Relaxed structures: NbWB

Films of NbWB with (001) faces were cut to different thicknesses. Each has the bulk's composition, and bare surfaces. Indices refer to the conventional cell of the ordered crystal (Cmcm). The in-plane lattice was held at the bulk's, and all atoms relaxed.

NbWB (Cmcm), relaxed in PBEsol:
{"group": "Cmcm", "cell": {"a": 3.243, "b": 14.87, "c": 3.163}, "sites": [["B", "4c", 0, 0.4656, 0.75], ["Nb", "4c", 0, 0.086, 0.75], ["W", "4c", 0, 0.2996, 0.75]]}

NbWB (Cmcm), relaxed in r2SCAN+SOC:
{"group": "Cmcm", "cell": {"a": 3.262, "b": 14.953, "c": 3.177}, "sites": [["B", "4c", 0, 0.4656, 0.75], ["Nb", "4c", 0, 0.086, 0.75], ["W", "4c", 0, 0.2996, 0.75]]}

The (001) surface of NbWB (Cmcm), 4.7 Å film, relaxed in r2SCAN:
9
Lattice="7.651 -0.0011 0 -0.6947 3.1866 0 0 0 16.1644" pbc="T T F"
Nb 1.198 0.261 6.543
B 6.876 1.499 6.58
W 4.373 0.953 6.864
B 0.171 1.706 8.082
W 2.431 2.199 8.082
Nb 5.808 2.935 8.082
W 4.373 0.953 9.301
Nb 1.198 0.261 9.621
B 6.876 1.499 9.584

The (001) surface of NbWB (Cmcm), 4.7 Å film, relaxed in PBEsol:
9
Lattice="7.6096 -0.0005 0 -0.6907 3.1683 0 0 0 16.1644" pbc="T T F"
Nb 1.203 0.262 6.562
B 6.823 1.487 6.586
W 4.362 0.951 6.851
B 0.162 1.695 8.082
W 2.418 2.187 8.082
Nb 5.769 2.917 8.082
W 4.362 0.951 9.313
Nb 1.203 0.262 9.603
B 6.823 1.487 9.578

The (001) surface of NbWB (Cmcm), 4.7 Å film, relaxed in r2SCAN+SOC:
9
Lattice="7.6526 -0.001 0 -0.6948 3.1871 0 0 0 16.1644" pbc="T T F"
Nb 1.198 0.261 6.544
B 6.877 1.499 6.581
W 4.373 0.953 6.856
B 0.173 1.707 8.082
W 2.436 2.2 8.082
Nb 5.806 2.935 8.082
W 4.373 0.953 9.308
Nb 1.198 0.261 9.621
B 6.877 1.499 9.583

The (001) surface of NbWB (Cmcm), 6.3 Å film, relaxed in r2SCAN:
12
Lattice="7.651 -0.0011 0 -0.6947 3.1866 0 0 0 17.7465" pbc="T T F"
Nb 1.126 0.246 6.527
B 6.836 1.49 6.602
W 4.35 0.948 6.718
W 2.568 2.229 7.969
B 0.15 1.702 8.088
Nb 5.691 2.91 8.066
Nb 1.265 0.276 9.68
B 6.807 1.484 9.658
W 4.389 0.957 9.777
W 2.606 2.237 11.029
B 0.121 1.695 11.144
Nb 5.83 2.94 11.22

The (001) surface of NbWB (Cmcm), 6.3 Å film, relaxed in PBEsol:
12
Lattice="7.6096 -0.0005 0 -0.6907 3.1683 0 0 0 17.7465" pbc="T T F"
Nb 1.128 0.246 6.537
B 6.79 1.48 6.613
W 4.33 0.944 6.717
W 2.55 2.215 7.981
B 0.149 1.692 8.088
Nb 5.661 2.893 8.075
Nb 1.258 0.274 9.671
B 6.77 1.476 9.658
W 4.369 0.952 9.766
W 2.589 2.224 11.029
B 0.129 1.688 11.134
Nb 5.791 2.922 11.21

The (001) surface of NbWB (Cmcm), 6.3 Å film, relaxed in r2SCAN+SOC:
12
Lattice="7.6526 -0.001 0 -0.6948 3.1871 0 0 0 17.7465" pbc="T T F"
Nb 1.131 0.246 6.528
B 6.839 1.491 6.601
W 4.354 0.949 6.716
W 2.567 2.229 7.975
B 0.15 1.702 8.089
Nb 5.694 2.911 8.066
Nb 1.264 0.275 9.681
B 6.808 1.484 9.658
W 4.391 0.957 9.771
W 2.604 2.237 11.031
B 0.119 1.695 11.145
Nb 5.827 2.94 11.218

The (001) surface of NbWB (Cmcm), 7.9 Å film, relaxed in r2SCAN:
15
Lattice="7.651 -0.0011 0 -0.6947 3.1866 0 0 0 19.3287" pbc="T T F"
Nb 1.185 0.258 6.539
B 6.877 1.499 6.618
W 4.36 0.95 6.678
W 2.581 2.232 8.027
Nb 5.696 2.911 8.048
B 0.167 1.706 8.102
Nb 1.248 0.272 9.664
W 4.37 0.953 9.664
B 6.82 1.487 9.664
B 0.167 1.706 11.226
W 2.581 2.232 11.301
Nb 5.696 2.911 11.28
W 4.36 0.95 12.651
B 6.877 1.499 12.711
Nb 1.185 0.258 12.79

The (001) surface of NbWB (Cmcm), 7.9 Å film, relaxed in PBEsol:
15
Lattice="7.6096 -0.0005 0 -0.6907 3.1683 0 0 0 19.3287" pbc="T T F"
Nb 1.186 0.259 6.556
B 6.829 1.489 6.631
W 4.344 0.947 6.684
W 2.562 2.218 8.034
B 0.165 1.695 8.107
Nb 5.666 2.895 8.062
Nb 1.246 0.272 9.664
W 4.348 0.948 9.664
B 6.782 1.479 9.664
B 0.165 1.695 11.222
W 2.562 2.218 11.295
Nb 5.666 2.895 11.267
W 4.344 0.947 12.644
B 6.829 1.489 12.697
Nb 1.186 0.259 12.773

The (001) surface of NbWB (Cmcm), 7.9 Å film, relaxed in r2SCAN+SOC:
15
Lattice="7.6526 -0.001 0 -0.6948 3.1871 0 0 0 19.3287" pbc="T T F"
Nb 1.186 0.258 6.541
B 6.876 1.499 6.618
W 4.362 0.951 6.679
W 2.578 2.231 8.028
B 0.167 1.706 8.102
Nb 5.7 2.912 8.051
Nb 1.251 0.273 9.664
W 4.371 0.953 9.664
B 6.824 1.488 9.664
B 0.167 1.706 11.227
W 2.578 2.231 11.3
Nb 5.7 2.912 11.278
W 4.362 0.951 12.649
B 6.876 1.499 12.711
Nb 1.186 0.258 12.788
